Computed properties of TaNb3Te8 (P2/m)

This crystal was modelled from TaNb3S8 (P2/m; itself made from NbS2 by substitution) by replacing S by Te.

PBE+D3(BJ): plane-wave DFT (VASP), gave the structure
r2SCAN: meta-GGA DFT (VASP), at the PBE+D3(BJ) geometry

Computing times, on virtual CPUs of a shared server
Method | k-points | One run
PBE+D3(BJ) (VASP) | 5×8×2 | 3.6 min on 6 CPUs
r2SCAN (VASP) | 5×8×2 | 5 min on 8 CPUs
One run is the wall time to compute the 12-atom cell from scratch, at fixed geometry with those k-points, plus any analysis of its bands, orbitals and charges, which differs between methods.

The density of states is a broadened average over interpolated bands, and can be 20% or more from the value at the Fermi level itself.

Monoclinic, P2/m (No. 10), with a = 6.239 Å, b = 3.596 Å, c = 13.863 Å, β = 98.4°
Te 2m (0.122, 0, 0.3642), 2m (0.377, 0, 0.1357), 2n (0.122, 1/2, 0.8644), 2n (0.623, 1/2, 0.3642)
Nb 1g (1/2, 0, 1/2), 1f (0, 1/2, 1/2), 1e (1/2, 1/2, 0)
Ta 1a (0, 0, 0)

Property | PBE+D3(BJ) | r2SCAN
Formation energy (eV/atom) | −0.387 | n/a
Volume per atom (Å³) | 25.64 | n/a
Density of states within 0.4 eV of E_F (states/eV per atom) | 0.65 | 0.59

It has no band gap in PBE+D3(BJ), and the states at the Fermi level are mainly Nb d and Te p.